Relaxed structures: MgZn3O4

In MgZn3O4, every Mg atom was replaced by Cu, Cd or Sn. Each began in the structure of MgZn3O4, and the atoms and the lattice relaxed within its symmetry.

CdZn3O4 (Imm2), held on the lattice of MgZn3O4, relaxed in PBEsol (VASP):
{"group": "Imm2", "cell": {"a": 3.444, "b": 8.803, "c": 5.954}, "sites": [["Cd", "2b", 0, 0.5, 0.8431], ["O", "2a", 0, 0, 0.1453], ["O", "2b", 0, 0.5, 0.1939], ["O", "4d", 0, 0.2414, 0.8299], ["Zn", "2a", 0, 0, 0.8287], ["Zn", "4d", 0, 0.2482, 0.1646]]}
